Computed properties of TaTi2Cr3P3 (Amm2)

TaTi2Cr3P3 was built from TaCrP (P-62m) by replacing 66.7% of the Ta by Ti in an ordered pattern.

The geometry is from r2SCAN (our DFT code, 500 eV cutoff) under symmetry constraints. Values from the hybrid HSE06 (our DFT code) and PBEsol (our DFT code) follow a separate relaxation.

Computing times, on virtual CPUs of a shared Intel Xeon server
Method | k-points | One run
r2SCAN (our DFT code) | 6×6×10 | 2.6 min on 1 CPU
PBEsol (our DFT code) | 6×6×10 | 1.7 min on 1 CPU
HSE06 (our DFT code) | 6×6×10 | 1.9 min on 6 CPUs
HSE06 (VASP) | 6×6×10 | not given
PBEsol+DMFT (w2dynamics) | 10×6×6 | not given
One run is the wall time to compute the 9-atom cell from scratch, at fixed geometry with those k-points, plus any analysis of its bands, orbitals and charges, which differs between methods. HSE06 (VASP) takes its exact exchange from every second k-point along each axis. DMFT's k-points and times are for primitive cells, which can have fewer atoms, and one run covers its bands and all the iterations of its loop.

The properties listed below are for a state with no moment on Cr. The formation energy's elemental references include orthorhombic P. HSE06 tends to make a metal's bands too wide and its moments too large, so a GGA is often nearer to measurement. The density of states is a broadened average over interpolated bands, and can be 20% or more from the value at the Fermi level itself.

The crystal is orthorhombic (Amm2). Its primitive cell in JSON:
{"lattice_angstrom": [[6.3924, -0.0168, 0.0], [-3.2108, 5.5613, 0.0], [0.0, 0.0, 3.2429]], "species": ["P", "P", "P", "Cr", "Cr", "Cr", "Ti", "Ti", "Ta"], "fractional": [[0.0, 0.9975, 0.0], [0.3402, 0.6718, 0.5], [0.6598, 0.3316, 0.5], [0.7477, 0.0012, 0.5], [0.2523, 0.2535, 0.5], [0.0, 0.7467, 0.5], [0.403, 0.9983, 0.0], [0.597, 0.5953, 0.0], [0.0, 0.4042, 0.0]]}

Property | r2SCAN | HSE06 | PBEsol
Formation energy (eV/atom) | −0.875 | −0.704 | −0.986
Volume per atom (Å³) | 12.79 | 12.58 | 12.58
Bulk modulus (GPa) | 232 | n/a | 238
Density of states within 0.4 eV of E_F (states/eV per atom) | 0.35 | 0.20 | 0.42

It has no band gap in r2SCAN, and the states at the Fermi level are mainly Cr d and Ti d. It has none in HSE06 either. Dynamical mean-field theory (PBEsol+DMFT in w2dynamics; U = 4.5 eV and J = 0.7 eV on Cr d; U = 3.7 eV and J = 0.57 eV on Ti d; a static U of 2 eV on P p) describes the paramagnet at 600 K. Such results depend on U and J, and some true Mott insulators stay metals. The paramagnet is a Fermi liquid. It has a mass enhancement of 1.2 and no large unscreened d moment.

At 0 K, PBEsol finds no imaginary vibration at the zone centre. Its r2SCAN energy of mixing from TaCrP and TiCrP in the P-62m structure is −31 meV/atom.